Zn5CdTe6 (P31m)

Zn5CdTe6 was built from ZnTe (P63mc) by replacing 16.7% of the Zn by Cd in an ordered pattern.

How was it computed?
Our DFT code relaxed the cell in r2SCAN, with our DFT code's soft PAW datasets, plane waves to 500 eV, Gaussian smearing of 0.02 eV. That geometry also served for G0W0@r2SCAN (VASP). A copy was also relaxed with PBEsol (our DFT code).

Computing times, on virtual CPUs of a shared AMD EPYC server
Method | k-points | One run
r2SCAN (our DFT code) | 4×4×4 | 2.4 min on 1 CPU
PBEsol (our DFT code) | 4×4×4 | 62 s on 1 CPU
LAK (VASP) | 4×4×4 | not given
HISS+SOC (our DFT code) | 2×2×2 | 4.6 min on 4 CPUs
HSE06 (our DFT code) | 2×2×2 | 54 s on 1 CPU
G0W0@r2SCAN (VASP) | 2×2×2 | not given
evGW0@r2SCAN (VASP) | 2×2×2 | not given
One run is the wall time to compute the 12-atom cell from scratch, at fixed geometry with those k-points, plus any analysis of its bands, orbitals and charges, which differs between methods.

The G0W0@r2SCAN gap is rough, as its basis and k-mesh aren't fully converged. Spin-orbit coupling is left out of the properties listed below, though the crystal holds Te.

What does the calculation predict?
Property | Method and value
Band gap (eV) | r2SCAN gives 1.65, G0W0@r2SCAN gives 2.29, PBEsol gives 1.11
Formation energy (eV/atom) | r2SCAN gives −0.556, PBEsol gives −0.390
Volume per atom (Å³) | r2SCAN gives 29.61, PBEsol gives 28.86
Mean static permittivity | r2SCAN gives 10.3

In r2SCAN the gap is direct in this ordered cell; the valence edge is mainly Te p; the conduction edge is mainly Zn s and Te s. The self-consistent evGW0@r2SCAN in the program VASP gives a band gap of 2.45 eV.

What is known of its stability?
At 0 K, r2SCAN finds no imaginary vibration at the zone centre. Its r2SCAN energy of mixing from ZnTe and CdTe in the P63mc structure is +4 meV/atom.

Where are the atoms?
The crystal is trigonal (P31m). Its primitive cell in fractional coordinates:
a, b, c = 7.181, 7.559, 7.559 Å; α, β, γ = 120°, 90°, 90°
Cd 0.0071 0.3333 0
Zn 0.0062 0.6667 0.6667
Zn 0.0062 0 0.3333
Zn 0.5048 0.9948 0.6615
Zn 0.5048 0.3333 0.3385
Zn 0.5048 0.6719 0
Te 0.4006 0.3333 0
Te 0.3761 0.6667 0.6667
Te 0.3761 0 0.3333
Te 0.8744 0.9826 0.6493
Te 0.8744 0.3333 0.3507
Te 0.8744 0.6841 0